Relaxed structures: SrF2

In SrF2, every Sr atom was replaced by Ca or Pb. Each began in the structure of SrF2, and the atoms and the lattice relaxed within its symmetry.

SrF2 (Fm-3m), relaxed in PBE (SIESTA):
{"group": "Fm-3m", "cell": {"a": 5.83}, "sites": [["F", "8c", 0.25, 0.25, 0.25], ["Sr", "4a", 0, 0, 0]]}

PbF2 (Fm-3m), relaxed in LDA (GPAW):
{"group": "Fm-3m", "cell": {"a": 5.8}, "sites": [["F", "8c", 0.25, 0.25, 0.25], ["Pb", "4a", 0, 0, 0]]}
